Relaxed structures from a DFT study of interstitial Ag in MoSi2 (P6222)

They can include metastable forms and reference structures, such as a clean host or a free molecule. Learned potentials proposed many of the starting structures, and made any amorphous part.

A periodic cell (1 Ag, 54 Mo and 108 Si atoms, charge -1), relaxed in r2SCAN:
163
Lattice="0 0 13.1544 13.7519 0 0 6.876 11.9095 0" pbc="T T T"
Si 4.608 1.296 0.013
Si 2.345 2.646 0.04
Si 6.875 2.675 0.015
Mo 4.615 3.956 0.025
Si 6.858 5.276 0.03
Si 4.588 6.645 0.018
Si 13.757 6.609 0.027
Mo 11.463 7.983 0.018
Mo 16.066 7.984 0.046
Si 13.768 9.237 0.002
Si 18.336 9.226 0.013
Si 11.478 10.628 0.003
Si 16.049 10.608 0.011
Mo 9.193 11.903 0.002
Mo 18.351 11.876 0.019
Mo 13.886 3.893 0.104
Mo 9.093 4.021 0.052
Si 16.108 5.244 0.064
Si 11.693 2.348 0.292
Si 11.229 5.62 0.328
Si 3.469 0.649 2.21
Si 8.043 0.649 2.192
Si 12.667 0.623 2.225
Mo 1.196 1.951 2.24
Mo 5.734 1.98 2.205
Mo 10.298 1.963 2.236
Si 3.45 3.312 2.221
Si 7.972 3.327 2.202
Si 5.747 4.625 2.216
Si 14.975 4.61 2.225
Mo 3.462 5.957 2.214
Mo 7.99 5.984 2.216
Si 5.715 7.297 2.207
Si 10.263 7.324 2.224
Si 14.889 7.302 2.201
Si 8.028 8.603 2.194
Si 12.644 8.615 2.204
Si 17.221 8.593 2.21
Mo 5.733 9.927 2.197
Mo 10.316 9.934 2.192
Mo 14.895 9.937 2.199
Si 17.162 11.247 2.205
Si 8.025 11.257 2.2
Si 12.599 11.268 2.197
Si 12.644 3.352 2.258
Si 10.283 4.58 2.262
Mo 12.623 5.988 2.258
Si 1.127 0.633 4.397
Si 5.708 0.648 4.392
Si 10.287 0.631 4.395
Mo 3.456 1.986 4.41
Mo 8.007 1.981 4.392
Mo 12.603 1.979 4.386
Si 5.737 3.318 4.399
Si 10.323 3.306 4.408
Si 14.936 3.315 4.401
Si 3.423 4.623 4.406
Si 7.98 4.624 4.388
Si 12.581 4.621 4.407
Mo 5.722 5.958 4.401
Mo 10.293 5.958 4.382
Mo 14.909 5.96 4.394
Si 8.028 7.309 4.387
Si 12.628 7.321 4.395
Si 17.207 7.295 4.4
Si 5.701 8.592 4.391
Si 10.28 8.611 4.386
Si 14.878 8.597 4.391
Mo 8.019 9.929 4.384
Mo 12.612 9.938 4.383
Mo 17.186 9.923 4.391
Si 10.338 11.266 4.388
Si 14.908 11.26 4.387
Si 19.501 11.252 4.397
Mo 13.745 3.948 6.548
Si 11.418 5.265 6.512
Si 13.75 6.665 6.55
Mo 11.434 7.99 6.536
Si 4.58 1.293 6.587
Si 9.142 1.275 6.562
Si 13.758 1.3 6.572
Si 11.444 2.65 6.552
Si 2.292 2.673 6.584
Si 6.854 2.658 6.57
Mo 4.575 3.97 6.586
Mo 9.135 3.961 6.552
Si 6.852 5.265 6.573
Si 16.036 5.268 6.584
Si 4.568 6.637 6.589
Si 9.144 6.654 6.559
Mo 16.036 7.942 6.582
Mo 6.859 7.95 6.566
Si 13.745 9.247 6.586
Si 18.325 9.235 6.585
Si 9.158 9.251 6.566
Si 6.871 10.601 6.575
Si 11.451 10.604 6.57
Si 16.035 10.594 6.586
Mo 9.166 11.902 6.568
Mo 13.744 11.897 6.581
Mo 18.334 11.894 6.572
Mo 12.512 5.93 8.568
Si 12.648 0.622 8.75
Mo 10.277 1.944 8.705
Mo 1.187 1.974 8.75
Si 7.96 3.326 8.73
Si 12.552 3.299 8.704
Si 10.313 4.658 8.675
Mo 7.965 5.973 8.734
Si 10.251 7.319 8.723
Si 3.454 0.646 8.764
Si 8.023 0.616 8.762
Mo 5.724 1.975 8.772
Si 3.412 3.321 8.779
Si 5.729 4.621 8.767
Si 14.891 4.657 8.769
Mo 17.178 5.953 8.78
Si 5.696 7.294 8.764
Si 14.859 7.25 8.799
Si 8.021 8.603 8.751
Si 12.614 8.557 8.762
Si 17.193 8.58 8.782
Mo 5.727 9.915 8.764
Mo 10.305 9.929 8.76
Mo 14.892 9.908 8.787
Si 12.58 11.24 8.769
Si 17.164 11.248 8.775
Si 8.011 11.256 8.759
Si 9.928 3.339 10.645
Si 13.103 4.722 10.558
Si 1.156 0.631 10.936
Mo 12.708 1.915 10.881
Mo 10.211 6.023 10.876
Si 12.629 7.22 10.944
Si 8.018 7.317 10.925
Si 10.29 8.588 10.935
Si 19.519 11.26 10.944
Si 5.698 0.618 10.96
Si 10.332 0.675 10.96
Mo 3.467 1.962 10.974
Mo 7.986 1.964 10.951
Si 5.74 3.31 10.966
Si 15.017 3.287 10.992
Si 3.458 4.599 10.99
Si 7.925 4.681 10.965
Mo 5.725 5.963 10.967
Si 17.241 7.309 10.991
Si 5.708 8.599 10.96
Si 14.883 8.552 10.981
Mo 8.025 9.925 10.959
Mo 12.605 9.902 10.966
Mo 17.202 9.932 10.97
Si 10.345 11.242 10.955
Si 14.935 11.249 10.968
Mo 15.067 5.925 11.137
Ag 11.54 4.024 11.996
Si 9.189 1.334 13.147
Si 13.859 1.277 13.146
Si 9.079 6.679 13.126
Si 9.173 9.256 13.147
Mo 6.888 0.007 13.15
Mo 6.871 7.949 13.153
Si 6.887 10.6 13.152

A periodic cell (1 Ag, 54 Mo and 108 Si atoms, charge +1), relaxed in r2SCAN:
163
Lattice="0 0 13.1544 13.7519 0 0 6.876 11.9095 0" pbc="T T T"
Si 11.475 2.63 0.001
Si 2.403 2.716 0.012
Mo 4.601 3.979 -0.001
Mo 9.173 3.961 0
Mo 16.027 7.933 -0.001
Mo 11.455 7.952 0
Si 18.224 9.195 0.012
Si 9.153 9.282 0.002
Ag 0.001 0 1.091
Si 3.554 0.723 2.174
Si 8.024 0.655 2.188
Mo 5.747 1.996 2.188
Mo 10.268 2.001 2.202
Si 3.447 3.349 2.223
Si 7.988 3.341 2.193
Si 12.615 3.288 2.184
Si 5.757 4.629 2.196
Si 10.345 4.621 2.189
Si 14.936 4.632 2.206
Mo 12.615 5.947 2.186
Mo 3.439 5.955 2.194
Mo 8.016 5.964 2.186
Si 5.694 7.279 2.206
Si 10.285 7.291 2.188
Si 14.873 7.282 2.196
Si 8.014 8.623 2.184
Si 12.641 8.57 2.193
Si 17.183 8.562 2.224
Mo 10.363 9.91 2.203
Mo 14.883 9.915 2.189
Si 17.077 11.188 2.175
Si 12.605 11.257 2.188
Mo 1.249 2.054 2.256
Mo 19.382 9.858 2.256
Si 12.189 0.611 2.516
Si 8.442 11.304 2.517
Si 10.251 0.635 4.422
Si 5.725 0.66 4.389
Mo 3.483 2.004 4.413
Mo 8.016 1.99 4.384
Mo 12.588 2.011 4.436
Si 5.754 3.327 4.395
Si 10.318 3.342 4.394
Si 14.948 3.357 4.399
Si 3.432 4.634 4.399
Si 7.999 4.628 4.384
Si 12.586 4.622 4.379
Mo 5.729 5.948 4.389
Mo 10.314 5.956 4.372
Mo 14.899 5.963 4.389
Si 8.042 7.29 4.379
Si 12.628 7.284 4.384
Si 17.196 7.277 4.399
Si 5.68 8.555 4.399
Si 10.31 8.57 4.394
Si 14.874 8.585 4.395
Mo 8.04 9.901 4.435
Mo 12.612 9.922 4.384
Mo 17.143 9.907 4.414
Si 10.377 11.276 4.422
Si 14.902 11.252 4.389
Si 1.121 0.721 4.456
Si 19.506 11.191 4.456
Mo 2.297 0.006 6.582
Mo 6.876 0.002 6.571
Si 4.599 1.3 6.579
Si 9.156 1.308 6.586
Si 13.746 1.31 6.602
Si 2.303 2.681 6.584
Si 6.877 2.677 6.574
Si 11.445 2.688 6.586
Mo 4.589 3.981 6.586
Mo 9.167 3.977 6.575
Mo 13.756 3.981 6.579
Si 6.877 5.272 6.577
Si 11.46 5.278 6.572
Si 16.046 5.28 6.581
Si 4.582 6.632 6.581
Si 9.169 6.634 6.572
Si 13.751 6.64 6.577
Mo 6.871 7.931 6.579
Mo 11.461 7.935 6.575
Mo 16.039 7.931 6.587
Si 9.183 9.224 6.586
Si 13.751 9.234 6.575
Si 18.325 9.231 6.584
Si 6.882 10.603 6.602
Si 11.473 10.604 6.586
Si 16.029 10.612 6.58
Mo 18.331 11.907 6.582
Si 12.623 0.661 8.738
Si 8.007 11.251 8.738
Si 3.474 0.655 8.756
Si 8.034 0.653 8.759
Mo 1.153 1.988 8.76
Mo 5.743 1.985 8.755
Mo 10.305 1.987 8.762
Si 3.425 3.335 8.76
Si 8.003 3.322 8.763
Si 12.58 3.342 8.754
Si 5.757 4.618 8.766
Si 10.33 4.624 8.768
Si 14.919 4.635 8.754
Mo 3.439 5.955 8.769
Mo 8.028 5.951 8.766
Mo 12.603 5.96 8.766
Si 5.711 7.276 8.754
Si 10.3 7.287 8.768
Si 14.873 7.293 8.766
Si 8.05 8.569 8.754
Si 12.626 8.59 8.763
Si 17.205 8.576 8.761
Mo 10.326 9.925 8.762
Mo 14.888 9.926 8.755
Mo 19.478 9.923 8.76
Si 12.596 11.258 8.759
Si 17.156 11.256 8.756
Si 1.185 0.612 10.884
Si 10.248 0.643 10.942
Si 5.729 0.657 10.941
Mo 3.478 2.017 10.924
Mo 8.015 1.989 10.95
Mo 12.593 2.015 10.904
Si 5.756 3.321 10.946
Si 14.955 3.352 10.918
Si 12.575 4.645 10.947
Si 8.052 7.266 10.947
Si 5.673 8.559 10.918
Si 14.871 8.59 10.946
Mo 8.034 9.897 10.903
Mo 12.612 9.923 10.949
Mo 17.15 9.895 10.925
Si 10.38 11.269 10.942
Si 14.899 11.255 10.941
Si 19.443 11.301 10.883
Si 10.332 3.322 10.961
Si 3.435 4.63 10.951
Si 8.006 4.615 10.956
Mo 5.729 5.948 10.955
Mo 10.313 5.956 10.967
Mo 14.899 5.963 10.955
Si 12.622 7.297 10.956
Si 17.193 7.282 10.951
Si 10.295 8.59 10.961
Si 14.01 1.661 12.823
Si 6.616 10.25 12.821
Mo 6.876 0.001 13.146
Mo 2.399 0.056 13.085
Si 4.622 1.312 13.117
Si 9.15 1.292 13.134
Si 6.886 2.671 13.144
Mo 13.763 4.02 13.137
Si 6.887 5.249 13.147
Si 13.742 6.664 13.147
Mo 6.865 7.892 13.137
Si 13.742 9.241 13.144
Si 11.478 10.62 13.134
Si 16.006 10.6 13.117
Mo 18.229 11.857 13.086
Si 11.456 5.264 13.152
Si 16.05 5.289 13.152
Si 4.579 6.623 13.152
Si 9.172 6.649 13.152

A periodic cell (54 Mo and 108 Si atoms), relaxed in r2SCAN:
162
Lattice="0 0 13.1544 13.7519 0 0 6.876 11.9095 0" pbc="T T T"
Mo 2.292 0 -0.001
Mo 6.876 0 -0.001
Mo 11.46 0 -0.001
Si 4.584 1.3 0
Si 9.168 1.3 0
Si 13.752 1.3 0
Si 2.292 2.669 0
Si 6.876 2.67 0
Si 11.46 2.669 0
Mo 4.584 3.97 -0.001
Mo 9.168 3.97 -0.001
Mo 13.752 3.969 -0.001
Si 6.876 5.271 0
Si 11.46 5.27 0
Si 16.044 5.27 0
Si 4.584 6.639 0
Si 9.168 6.639 0
Si 13.752 6.638 0
Mo 6.876 7.939 -0.001
Mo 11.46 7.939 -0.001
Mo 16.044 7.939 -0.001
Si 9.168 9.24 0
Si 13.752 9.239 0
Si 18.336 9.24 0
Si 6.876 10.609 0
Si 11.46 10.609 0
Si 16.044 10.609 0
Si 12.626 0.65 2.192
Si 3.458 0.65 2.192
Si 8.042 0.65 2.192
Mo 1.146 1.985 2.194
Mo 5.731 1.985 2.193
Mo 10.314 1.985 2.194
Si 3.419 3.32 2.192
Si 8.003 3.32 2.192
Si 12.586 3.32 2.192
Si 5.75 4.62 2.192
Si 10.334 4.62 2.192
Si 14.918 4.62 2.192
Mo 3.438 5.955 2.194
Mo 8.022 5.955 2.194
Mo 12.606 5.955 2.194
Si 5.711 7.29 2.192
Si 10.294 7.29 2.192
Si 14.878 7.29 2.192
Si 8.042 8.59 2.192
Si 12.626 8.59 2.192
Si 17.21 8.59 2.192
Mo 5.731 9.925 2.194
Mo 10.315 9.925 2.194
Mo 14.898 9.925 2.194
Si 8.003 11.26 2.192
Si 12.587 11.26 2.192
Si 17.171 11.26 2.192
Si 1.125 0.65 4.385
Si 5.71 0.65 4.385
Si 10.293 0.65 4.385
Mo 3.437 1.985 4.384
Mo 8.021 1.985 4.384
Mo 12.605 1.985 4.385
Si 5.749 3.32 4.385
Si 10.333 3.32 4.385
Si 14.918 3.32 4.385
Si 3.418 4.62 4.385
Si 8.001 4.62 4.385
Si 12.586 4.619 4.385
Mo 5.729 5.955 4.384
Mo 10.313 5.955 4.385
Mo 14.897 5.955 4.385
Si 8.041 7.29 4.385
Si 12.626 7.29 4.385
Si 17.209 7.29 4.385
Si 5.709 8.589 4.385
Si 10.293 8.589 4.385
Si 14.878 8.59 4.385
Mo 8.021 9.925 4.385
Mo 12.605 9.925 4.385
Mo 17.189 9.925 4.384
Si 10.334 11.26 4.385
Si 14.918 11.26 4.385
Si 19.501 11.26 4.385
Mo 2.292 0 6.576
Mo 6.876 0 6.576
Mo 11.46 0 6.576
Si 4.584 1.3 6.577
Si 9.168 1.3 6.577
Si 13.752 1.3 6.577
Si 2.292 2.669 6.578
Si 6.876 2.67 6.578
Si 11.46 2.669 6.577
Mo 4.584 3.97 6.576
Mo 9.168 3.97 6.576
Mo 13.752 3.969 6.576
Si 6.876 5.271 6.577
Si 11.46 5.27 6.578
Si 16.044 5.27 6.578
Si 4.584 6.639 6.578
Si 9.168 6.639 6.578
Si 13.752 6.638 6.578
Mo 6.876 7.939 6.576
Mo 11.46 7.939 6.576
Mo 16.044 7.939 6.576
Si 9.168 9.24 6.577
Si 13.752 9.239 6.577
Si 18.336 9.24 6.578
Si 6.876 10.609 6.578
Si 11.46 10.609 6.577
Si 16.044 10.609 6.577
Si 3.458 0.65 8.769
Si 12.626 0.65 8.77
Si 8.042 0.65 8.769
Mo 1.146 1.985 8.771
Mo 5.731 1.985 8.771
Mo 10.315 1.985 8.771
Si 3.419 3.32 8.77
Si 8.003 3.32 8.77
Si 12.586 3.32 8.77
Si 5.75 4.62 8.77
Si 10.334 4.62 8.77
Si 14.918 4.62 8.77
Mo 3.438 5.955 8.771
Mo 8.022 5.955 8.771
Mo 12.606 5.955 8.771
Si 5.711 7.29 8.77
Si 10.294 7.29 8.77
Si 14.878 7.29 8.77
Si 8.042 8.59 8.77
Si 12.626 8.59 8.77
Si 17.21 8.59 8.77
Mo 5.73 9.925 8.771
Mo 10.314 9.925 8.771
Mo 14.898 9.925 8.771
Si 8.002 11.26 8.77
Si 12.587 11.26 8.769
Si 17.171 11.26 8.769
Si 1.125 0.65 10.962
Si 5.71 0.65 10.962
Si 10.293 0.65 10.962
Mo 3.437 1.985 10.962
Mo 8.021 1.985 10.962
Mo 12.605 1.985 10.962
Si 5.749 3.32 10.962
Si 10.333 3.32 10.962
Si 14.918 3.32 10.962
Si 3.418 4.62 10.962
Si 8.001 4.62 10.962
Si 12.586 4.619 10.962
Mo 5.729 5.955 10.962
Mo 10.313 5.955 10.962
Mo 14.897 5.955 10.962
Si 8.041 7.29 10.962
Si 12.626 7.29 10.962
Si 17.209 7.29 10.962
Si 5.709 8.59 10.962
Si 10.293 8.589 10.962
Si 14.878 8.59 10.962
Mo 8.021 9.925 10.962
Mo 12.605 9.925 10.962
Mo 17.189 9.925 10.962
Si 10.334 11.26 10.962
Si 14.918 11.26 10.962
Si 19.501 11.26 10.962

A periodic cell (1 Ag, 54 Mo and 108 Si atoms, charge -1), relaxed in r2SCAN:
163
Lattice="0 0 13.1544 13.7519 0 0 6.876 11.9095 0" pbc="T T T"
Mo 11.464 0.003 0.005
Si 9.181 1.3 0.012
Si 13.791 1.296 0.034
Si 6.911 2.671 0.032
Si 11.457 2.679 0.024
Mo 9.185 3.969 0.007
Mo 13.671 4.032 0.007
Si 6.91 5.278 0.01
Si 11.442 5.269 0.023
Si 4.583 6.612 0.006
Si 9.168 6.637 0.01
Mo 6.878 7.93 0.005
Mo 11.449 7.943 0.003
Mo 16.041 8.008 0.027
Si 9.161 9.221 0.006
Si 18.346 9.235 0.006
Si 13.75 9.268 0.009
Si 6.881 10.587 0.009
Si 11.461 10.584 0.004
Si 16.05 10.633 0.012
Mo 13.766 11.905 0.002
Ag 2.394 2.429 0.185
Si 15.698 5.664 0.413
Si 3.445 0.647 2.193
Si 12.622 0.647 2.214
Si 8.041 0.652 2.204
Mo 5.761 1.968 2.198
Mo 10.313 1.983 2.201
Si 8.015 3.32 2.205
Si 12.575 3.303 2.219
Si 3.448 3.363 2.224
Si 5.767 4.629 2.193
Si 10.329 4.622 2.212
Mo 8.035 5.959 2.206
Mo 12.577 5.977 2.228
Si 5.71 7.298 2.199
Si 10.29 7.29 2.213
Si 8.045 8.585 2.201
Si 12.606 8.602 2.211
Si 17.225 8.618 2.215
Mo 5.73 9.919 2.202
Mo 10.326 9.903 2.222
Mo 14.892 9.936 2.209
Si 7.998 11.244 2.209
Si 12.585 11.259 2.199
Si 17.174 11.266 2.203
Si 14.849 4.543 2.305
Mo 17.202 6.02 2.272
Si 14.842 7.334 2.259
Mo 14.818 1.948 2.365
Si 1.093 0.609 4.422
Si 5.715 0.645 4.382
Si 10.295 0.652 4.4
Mo 3.456 1.987 4.392
Mo 8.031 1.987 4.394
Mo 12.56 1.972 4.431
Si 5.757 3.317 4.378
Si 10.328 3.312 4.401
Si 14.913 3.31 4.44
Si 3.412 4.619 4.4
Si 8.01 4.619 4.389
Si 12.571 4.613 4.404
Mo 10.305 5.949 4.404
Mo 5.742 5.955 4.392
Mo 14.881 5.954 4.411
Si 8.043 7.287 4.391
Si 12.622 7.299 4.4
Si 17.212 7.312 4.407
Si 5.714 8.59 4.392
Si 10.291 8.585 4.395
Si 14.875 8.609 4.413
Mo 8.015 9.911 4.398
Mo 12.608 9.926 4.399
Mo 17.189 9.931 4.396
Si 19.486 11.248 4.399
Si 10.336 11.263 4.384
Si 14.922 11.266 4.391
Si 2.28 2.652 6.549
Si 4.595 1.292 6.565
Si 9.171 1.294 6.583
Si 13.73 1.28 6.581
Si 6.888 2.67 6.567
Si 11.447 2.668 6.586
Mo 4.59 3.965 6.572
Mo 9.171 3.968 6.584
Mo 13.751 3.971 6.589
Si 6.893 5.276 6.56
Si 11.454 5.266 6.582
Si 16.044 5.261 6.571
Si 4.599 6.646 6.568
Si 9.174 6.643 6.579
Si 13.746 6.642 6.582
Mo 6.88 7.94 6.584
Mo 11.461 7.942 6.576
Mo 16.043 7.945 6.581
Si 9.17 9.237 6.579
Si 13.751 9.246 6.582
Si 18.335 9.244 6.586
Si 6.875 10.599 6.586
Si 11.461 10.604 6.57
Si 16.043 10.608 6.584
Mo 9.171 11.902 6.58
Mo 13.76 11.899 6.569
Mo 18.327 11.894 6.598
Mo 5.785 1.963 8.736
Mo 14.871 1.974 8.732
Si 3.4 3.249 8.668
Si 5.819 4.6 8.723
Mo 3.469 5.975 8.722
Si 3.487 0.608 8.751
Si 8.05 0.64 8.764
Si 12.616 0.631 8.774
Mo 10.321 1.978 8.781
Si 8.026 3.301 8.764
Si 12.57 3.319 8.757
Si 10.33 4.621 8.772
Si 14.922 4.645 8.763
Mo 8.047 5.947 8.758
Mo 12.588 5.961 8.762
Si 5.727 7.313 8.756
Si 10.299 7.287 8.765
Si 14.873 7.303 8.762
Si 8.052 8.583 8.765
Si 12.623 8.595 8.761
Si 17.218 8.588 8.78
Mo 5.729 9.925 8.771
Mo 10.322 9.913 8.763
Mo 14.903 9.925 8.772
Si 12.604 11.245 8.758
Si 17.171 11.249 8.777
Si 8.001 11.256 8.774
Si 3.954 4.512 10.592
Mo 3.496 1.931 10.848
Si 14.677 3.236 10.805
Si 5.713 0.625 10.943
Mo 5.804 5.995 10.928
Mo 14.841 6.018 10.919
Si 12.607 7.314 10.933
Mo 8.013 9.903 10.939
Si 1.159 0.633 10.975
Si 10.291 0.625 10.97
Mo 8.049 1.971 10.964
Mo 12.591 1.98 10.975
Si 5.869 3.206 11.002
Si 10.335 3.313 10.97
Si 8.032 4.623 10.963
Si 12.539 4.654 10.958
Mo 10.312 5.96 10.967
Si 8.065 7.3 10.956
Si 17.201 7.262 10.972
Si 5.713 8.591 10.96
Si 10.29 8.59 10.959
Si 14.871 8.599 10.958
Mo 12.609 9.918 10.957
Mo 17.19 9.916 10.968
Si 10.347 11.236 10.953
Si 14.922 11.254 10.964
Si 19.513 11.252 10.972
Si 16.175 4.254 12.065
Si 4.619 1.271 13.131
Mo 4.749 4.002 13.147
Si 13.625 6.694 13.13
Mo 9.174 11.73 13.147

A periodic cell (1 Ag, 54 Mo and 108 Si atoms, atomic moments summing to 0.8 μB), relaxed in r2SCAN:
163
Lattice="0 0 13.1544 13.7519 0 0 6.876 11.9095 0" pbc="T T T"
Si 14.755 5.102 1.785
Ag 3.586 3.113 1.996
Si 3.474 0.61 2.206
Si 12.607 0.631 2.185
Si 8.065 0.65 2.188
Mo 5.883 1.896 2.201
Mo 14.8 1.883 2.205
Mo 10.326 1.98 2.191
Si 8.022 3.309 2.185
Si 12.61 3.311 2.193
Si 5.739 4.585 2.161
Si 10.337 4.611 2.188
Mo 8.021 5.957 2.191
Mo 12.561 5.99 2.174
Mo 17.17 6.043 2.183
Si 5.708 7.3 2.171
Si 10.275 7.299 2.183
Si 14.891 7.428 2.216
Si 8.039 8.582 2.183
Si 12.607 8.608 2.185
Si 17.222 8.608 2.167
Mo 5.726 9.914 2.187
Mo 10.315 9.914 2.195
Mo 14.904 9.938 2.192
Si 7.991 11.234 2.163
Si 12.61 11.25 2.187
Si 17.174 11.262 2.183
Si 15.77 3.992 3.301
Si 1.138 0.491 4.358
Si 5.722 0.63 4.391
Si 10.273 0.638 4.392
Mo 12.54 1.945 4.422
Mo 8.046 1.986 4.409
Si 5.751 3.291 4.372
Si 10.331 3.322 4.389
Si 8.006 4.608 4.376
Si 12.615 4.616 4.381
Mo 5.745 5.964 4.375
Mo 10.324 5.954 4.378
Mo 14.887 6.029 4.419
Si 8.068 7.285 4.379
Si 12.622 7.305 4.391
Si 17.205 7.356 4.384
Si 5.715 8.588 4.378
Si 10.298 8.585 4.385
Si 14.87 8.622 4.415
Mo 8.019 9.897 4.381
Mo 12.609 9.922 4.39
Mo 17.186 9.93 4.379
Si 10.35 11.245 4.403
Si 19.478 11.235 4.386
Si 14.92 11.267 4.388
Mo 3.424 1.917 4.491
Si 3.608 4.832 4.574
Si 14.739 2.811 4.765
Si 13.732 1.238 6.633
Si 4.601 1.261 6.594
Si 9.17 1.294 6.584
Si 6.882 2.672 6.574
Si 11.43 2.671 6.593
Mo 4.609 3.981 6.612
Mo 9.17 3.977 6.574
Mo 13.72 3.963 6.625
Si 6.902 5.273 6.575
Si 11.457 5.269 6.571
Si 16.014 5.289 6.602
Si 9.178 6.638 6.572
Si 4.595 6.663 6.593
Si 13.743 6.656 6.585
Mo 6.88 7.937 6.567
Mo 11.459 7.941 6.577
Mo 16.048 7.963 6.587
Si 9.173 9.234 6.584
Si 13.748 9.249 6.588
Si 18.338 9.25 6.577
Si 6.879 10.583 6.584
Si 11.463 10.592 6.589
Si 16.043 10.609 6.583
Mo 9.16 11.862 6.609
Mo 13.754 11.904 6.584
Mo 18.33 11.892 6.59
Si 2.363 2.65 6.686
Si 3.463 0.639 8.784
Si 8.045 0.65 8.77
Si 12.613 0.639 8.791
Mo 1.15 1.979 8.779
Mo 5.739 1.981 8.768
Mo 10.315 1.984 8.768
Si 3.444 3.324 8.801
Si 8.014 3.32 8.762
Si 12.572 3.313 8.781
Si 5.781 4.631 8.766
Si 10.333 4.625 8.764
Si 14.922 4.618 8.783
Mo 3.442 5.958 8.759
Mo 8.042 5.958 8.752
Mo 12.603 5.962 8.769
Si 5.723 7.304 8.764
Si 10.296 7.294 8.766
Si 14.879 7.301 8.767
Si 8.048 8.588 8.766
Si 12.622 8.596 8.767
Si 17.217 8.598 8.766
Mo 5.733 9.923 8.766
Mo 10.321 9.917 8.778
Mo 14.897 9.93 8.771
Si 7.999 11.251 8.781
Si 12.591 11.259 8.777
Si 17.165 11.26 8.77
Si 5.803 3.333 10.925
Si 14.92 3.326 10.948
Si 3.433 4.624 10.907
Si 12.565 4.63 10.942
Mo 5.765 5.991 10.917
Mo 14.904 5.97 10.939
Si 12.611 7.304 10.937
Si 17.223 7.303 10.942
Si 14.874 8.601 10.949
Mo 12.603 9.924 10.949
Mo 17.198 9.931 10.946
Si 1.127 0.644 10.968
Si 5.709 0.651 10.963
Si 10.296 0.65 10.959
Mo 3.429 1.975 10.956
Mo 8.036 1.988 10.95
Mo 12.599 1.976 10.955
Si 10.332 3.319 10.958
Si 8.022 4.632 10.95
Mo 10.309 5.961 10.952
Si 8.041 7.294 10.951
Si 5.721 8.594 10.95
Si 10.289 8.592 10.959
Mo 8.017 9.922 10.955
Si 10.337 11.256 10.966
Si 14.924 11.263 10.954
Si 19.499 11.255 10.961
Mo 4.661 4.037 12.982
Si 16.145 5.293 13.04
Si 9.174 1.3 13.149
Si 2.243 2.664 13.117
Si 6.897 2.673 13.138
Mo 13.698 3.989 13.087
Si 6.887 5.281 13.135
Si 11.432 5.277 13.135
Si 9.164 6.644 13.146
Si 4.606 6.655 13.125
Si 13.734 6.692 13.091
Mo 11.457 7.951 13.145
Mo 16.043 7.976 13.122
Si 9.17 9.245 13.146
Si 13.753 9.266 13.138
Si 18.339 9.252 13.136
Si 6.874 10.604 13.144
Si 11.465 10.613 13.148
Si 16.047 10.618 13.137
Mo 13.767 11.895 13.128
Mo 18.332 11.906 13.145
Si 4.601 1.315 13.151
Si 13.74 1.29 13.152
Si 11.455 2.675 13.15
Mo 9.176 3.975 13.15
Mo 6.88 7.946 13.152
Mo 9.172 11.885 13.152

A periodic cell (1 Ag, 24 Mo and 48 Si atoms, charge -1), relaxed in r2SCAN:
73
Lattice="0 -7.9397 -6.5772 0 -7.9397 6.5772 -9.1679 0 -6.5772" pbc="T T T"
Si -8.116 -8.486 -10.918
Si -5.801 -8.502 -8.769
Mo -7.964 -9.848 -8.733
Si -8.144 -7.287 -8.72
Mo -5.815 -5.945 -8.741
Si -8.089 -4.625 -8.744
Si -8.464 -12.928 -8.35
Mo -2.376 -7.897 -6.57
Si -4.642 -6.638 -6.586
Si -7.007 -5.298 -6.604
Mo -4.657 -3.97 -6.576
Si -6.913 -2.657 -6.627
Si -6.954 -13.185 -6.469
Mo -4.65 -11.9 -6.507
Si -6.997 -10.574 -6.457
Si -4.671 -9.194 -6.519
Mo -6.952 -7.917 -6.537
Mo -9.162 -11.878 -6.28
Si -8.294 -2.937 -4.662
Si -5.671 -4.898 -4.62
Mo -1.268 -9.847 -4.501
Si -5.806 -15.206 -4.381
Si -8.139 -8.606 -4.377
Si -3.54 -8.564 -4.36
Si -1.213 -7.277 -4.354
Mo -8.075 -6.01 -4.38
Mo -3.524 -5.953 -4.364
Si -3.525 -3.307 -4.387
Mo -5.843 -1.976 -4.424
Mo -8.078 -13.901 -4.302
Si -5.799 -12.564 -4.332
Si -8.05 -11.25 -4.272
Si -3.479 -11.247 -4.323
Mo -5.814 -9.905 -4.348
Si -5.819 -7.347 -4.338
Si -1.29 -4.617 -4.322
Si -7.071 -3.993 -3.187
Mo -1.283 -14.101 -2.35
Si -3.564 -15.231 -2.201
Si -3.466 -12.568 -2.191
Si -5.816 -11.258 -2.189
Mo -8.107 -9.941 -2.165
Mo -3.605 -9.865 -2.161
Si -1.231 -8.645 -2.163
Si -8.179 -7.371 -2.197
Si -3.563 -7.285 -2.165
Mo -1.258 -5.963 -2.167
Si -3.534 -4.617 -2.16
Si -1.28 -3.331 -2.176
Mo -3.535 -1.974 -2.165
Ag -1.163 -11.283 -2.149
Si -5.803 -8.585 -2.145
Mo -5.854 -5.959 -2.145
Si -5.668 -2.975 -1.856
Si -2.332 -13.192 -0.051
Si -0.114 -14.504 0.031
Si -2.359 -10.63 0.004
Si -0.097 -9.254 0.024
Si -4.681 -9.218 0.02
Mo -6.987 -7.909 0.015
Mo -2.385 -7.933 0.016
Si -0.09 -6.65 0.023
Si -4.683 -6.641 0.011
Si -2.393 -5.277 0.028
Mo -0.11 -3.99 -0.014
Si -2.389 -2.679 0.012
Si -0.109 -1.213 -0.036
Mo -1.279 -9.913 2.238
Si -3.553 -8.574 2.195
Si -1.229 -7.346 2.16
Mo -3.585 -5.954 2.163
Si -1.265 -4.609 2.213
Si -1.226 -8.614 4.377
